Crystal record: NaBiO2 (I41/amd)

The starting structure is that of NaBiS2 (I4_1/amd), with S replaced by O.

Structure relaxed by PBEsol in the program VASP. Also run on that structure: the hybrid HSE06@PBE (GPAW) and r2SCAN (VASP). Relaxed separately: the machine-learned potential MACE-MPA-0.

Computing times, on virtual CPUs of a shared server
Method | k-points | One run
PBEsol (VASP) | 8×8×8 | not given
r2SCAN (VASP) | 8×8×8 | not given
HSE06@PBE (GPAW) | 4×4×4 | 5.4 min on 4 CPUs
MACE-MPA-0 | n/a | under 1 s on 1 CPU
One run is the wall time to compute the 8-atom cell from scratch, at fixed geometry with those k-points, plus any analysis of its bands, orbitals and charges, which differs between methods.

A machine-learned potential finds that this structure, once disturbed, distorts and gains at least 28 meV per atom. Spin-orbit coupling is left out of the properties listed below, though the crystal holds Bi.

The crystal is tetragonal (I41/amd). Its primitive cell in extended XYZ format, in Å:
8
Lattice="-2.3928 2.3928 5.1224 2.3928 -2.3928 5.1224 2.3928 2.3928 -5.1224" pbc="T T T"
O 2.393 0 4.965
O 2.393 0 0.157
O 0 0 7.526
O 0 0 2.719
Na 0 0 0
Na 0 2.393 2.561
Bi 2.393 0 2.561
Bi 0 0 5.122

Na has 6 O at 2.40 to 2.72 Å; Bi has 6 O at 2.40 Å.

Property | Method and value
Band gap (eV) | PBEsol gives 0.90, HSE06@PBE gives 1.64, r2SCAN gives 1.22
Formation energy (eV/atom) | PBEsol gives −1.400, MACE-MPA-0 gives −1.483
Volume per atom (Å³) | PBEsol gives 14.66, MACE-MPA-0 gives 15.25
Harmonic-mean electron mass (m_e) | PBEsol gives 0.258
Harmonic-mean hole mass (m_e) | PBEsol gives 0.22

In PBEsol the gap is direct; the valence edge is mainly O p and Bi s; the conduction edge is mainly Bi p.

A sample of this composition has been made, with a cell that fits C2/c (Keller et al., 2008).

At 0 K, MACE-MPA-0 finds it unstable, with imaginary vibration at the zone centre (down to 177i cm⁻¹).